Relaxed structures: HfZr3S8

In HfZr3S8, every Zr atom was replaced by Ti, Nb or Sn. Each began in the structure of HfZr3S8, and the atoms and the lattice relaxed within its symmetry.

HfNb3S8 (I-42m), held on the lattice of HfZr3S8, relaxed in PBE:
{"group": "I-42m", "cell": {"a": 6.246, "c": 12.878}, "sites": [["Hf", "2b", 0, 0, 0.5], ["Nb", "2a", 0, 0, 0], ["Nb", "4d", 0, 0.5, 0.25], ["S", "8i", 0.2036, 0.2036, 0.8399], ["S", "8i", 0.2407, 0.2407, 0.5987]]}
